Relaxed structures: ScGa2N3

Films of ScGa2N3 were cut with (010) or (110) faces. Each has the bulk's composition, and bare surfaces. Indices refer to the conventional cell of the ordered crystal (Cmc21). On the hexagonal axes of the simpler crystal in which Sc and Ga aren't told apart, (010) is of the type {10-10} and (110) is of the type {21-30}. The in-plane lattice was held at the bulk's, and all atoms relaxed.

ScGa2N3 (Cmc21), relaxed in HSE06:
{"group": "Cmc2_1", "cell": {"a": 3.287, "b": 17.317, "c": 5.168}, "sites": [["Ga", "4a", 0, 0.0509, 0.494], ["Ga", "4a", 0, 0.3936, 0.4956], ["N", "4a", 0, 0.0558, 0.8729], ["N", "4a", 0, 0.2837, 0.3984], ["N", "4a", 0, 0.3983, 0.8729], ["Sc", "4a", 0, 0.2819, 0.9912]]}

The (010) surface of ScGa2N3 (Cmc21), 8.6 Å film, relaxed in HSE06:
12
Lattice="5.1694 0 0 0 3.2867 0 0 0 19.881" pbc="T T F"
Ga 0.056 3.286 6.734
N 1.865 3.286 6.669
N 4.448 1.643 7.282
Ga 2.513 1.643 7.366
N 2.109 1.643 9.395
Sc 5.163 1.643 9.395
Sc 2.578 3.286 10.486
N 4.693 3.286 10.486
Ga 5.098 3.286 12.515
N 1.863 3.286 12.599
Ga 2.641 1.643 13.147
N 4.45 1.643 13.212

The (010) surface of ScGa2N3 (Cmc21), 8.6 Å film, relaxed in PBEsol:
12
Lattice="5.1621 0 0 0 3.2802 0 0 0 19.881" pbc="T T F"
Ga 0.04 3.28 6.742
N 1.852 3.28 6.686
N 4.424 1.64 7.282
Ga 2.499 1.64 7.391
Sc 0.022 1.64 9.376
N 2.134 1.64 9.411
Sc 2.603 3.28 10.505
N 4.715 3.28 10.47
Ga 5.08 3.28 12.49
N 1.843 3.28 12.599
Ga 2.621 1.64 13.139
N 4.433 1.64 13.195

The (010) surface of ScGa2N3 (Cmc21), 8.6 Å film, relaxed in r2SCAN:
12
Lattice="5.1712 0 0 0 3.2863 0 0 0 19.881" pbc="T T F"
Ga 0.04 3.286 6.723
N 1.85 3.286 6.691
N 4.434 1.643 7.265
Ga 2.508 1.643 7.379
Sc 0.016 1.643 9.376
N 2.14 1.643 9.401
Sc 2.602 3.286 10.505
N 4.726 3.286 10.48
Ga 5.094 3.286 12.502
N 1.849 3.286 12.616
Ga 2.626 1.643 13.158
N 4.436 1.643 13.19

The (110) surface of ScGa2N3 (Cmc21), 9.7 Å film, relaxed in HSE06:
36
Lattice="5.1694 0 0 0 8.8139 0 0 0 22.0125" pbc="T T F"
N 4.503 1.623 6.746
Sc 5.112 3.499 6.686
N 1.958 3.44 6.758
Ga 2.672 1.739 6.92
N 4.503 7.322 7.666
Ga 5.129 0.286 7.935
N 1.905 0.373 8.011
Ga 2.715 7.483 7.989
Sc 2.51 4.244 8.567
N 4.635 4.271 8.558
Ga 5.132 6.115 8.996
N 1.905 6.191 9.081
N 4.505 0.856 9.778
Ga 2.566 0.966 9.846
Sc 5.101 2.845 10.024
N 2.065 2.832 10.067
N 4.506 6.634 10.817
Ga 2.55 6.715 10.881
Ga 5.135 8.466 11.132
N 1.921 8.547 11.196
N 4.649 3.535 11.946
Sc 2.516 3.522 11.988
Ga 5.151 5.4 12.166
N 1.921 5.511 12.234
N 4.489 0.175 12.931
Ga 2.547 0.252 13.017
Sc 5.094 2.123 13.446
N 2.05 2.096 13.455
N 4.49 5.994 14.002
Ga 0.13 7.697 14.024
Ga 2.545 6.081 14.077
N 1.918 7.859 14.346
Ga 0.088 4.627 15.092
Sc 2.527 2.868 15.326
N 4.543 2.926 15.255
N 1.918 4.743 15.267

The (110) surface of ScGa2N3 (Cmc21), 9.7 Å film, relaxed in PBEsol:
36
Lattice="5.1621 0 0 0 8.8011 0 0 0 22.0125" pbc="T T F"
Sc 5.095 3.523 6.695
N 4.503 1.643 6.766
N 1.947 3.463 6.771
Ga 2.668 1.764 6.941
N 4.507 7.311 7.652
Ga 5.122 0.292 7.944
N 1.901 0.382 8.017
Ga 2.716 7.478 7.986
Sc 2.506 4.244 8.582
N 4.624 4.269 8.568
Ga 5.124 6.109 8.997
N 1.901 6.188 9.083
N 4.5 0.856 9.784
Ga 2.563 0.969 9.851
Sc 5.095 2.842 10.023
N 2.06 2.834 10.071
N 4.5 6.624 10.815
Ga 2.548 6.706 10.877
Ga 5.129 8.452 11.136
N 1.919 8.535 11.198
N 4.641 3.523 11.941
Sc 2.514 3.515 11.989
Ga 5.144 5.388 12.162
N 1.919 5.501 12.229
N 4.482 0.169 12.93
Ga 2.543 0.248 13.015
N 2.043 2.089 13.445
Sc 5.087 2.113 13.431
N 4.482 5.976 13.996
Ga 0.135 7.681 14.026
Ga 2.541 6.065 14.068
N 1.926 7.848 14.36
Ga 0.087 4.594 15.071
N 4.529 2.895 15.241
N 1.922 4.715 15.246
Sc 2.514 2.835 15.317

The (110) surface of ScGa2N3 (Cmc21), 9.7 Å film, relaxed in r2SCAN:
36
Lattice="5.1712 0 0 0 8.8194 0 0 0 22.0125" pbc="T T F"
Sc 5.105 3.513 6.674
N 4.505 1.628 6.758
N 1.958 3.446 6.752
Ga 2.672 1.746 6.923
N 4.507 7.328 7.664
Ga 5.132 0.287 7.94
N 1.904 0.376 8.014
Ga 2.716 7.489 7.982
Sc 2.509 4.251 8.566
N 4.639 4.28 8.557
Ga 5.135 6.119 8.995
N 1.903 6.203 9.082
N 4.507 0.851 9.782
Ga 2.569 0.966 9.849
Sc 5.102 2.846 10.022
N 2.07 2.831 10.065
N 4.507 6.638 10.815
Ga 2.554 6.721 10.878
Ga 5.14 8.469 11.135
N 1.922 8.552 11.197
N 4.656 3.54 11.947
Sc 2.516 3.525 11.99
Ga 5.155 5.405 12.164
N 1.921 5.52 12.231
N 4.489 0.168 12.93
Ga 2.549 0.252 13.018
Sc 5.094 2.12 13.447
N 2.054 2.091 13.456
N 4.49 5.995 13.999
Ga 0.13 7.701 14.031
Ga 2.546 6.083 14.072
N 1.921 7.862 14.348
Ga 0.086 4.625 15.089
Sc 2.52 2.858 15.338
N 4.544 2.924 15.26
N 1.919 4.742 15.254
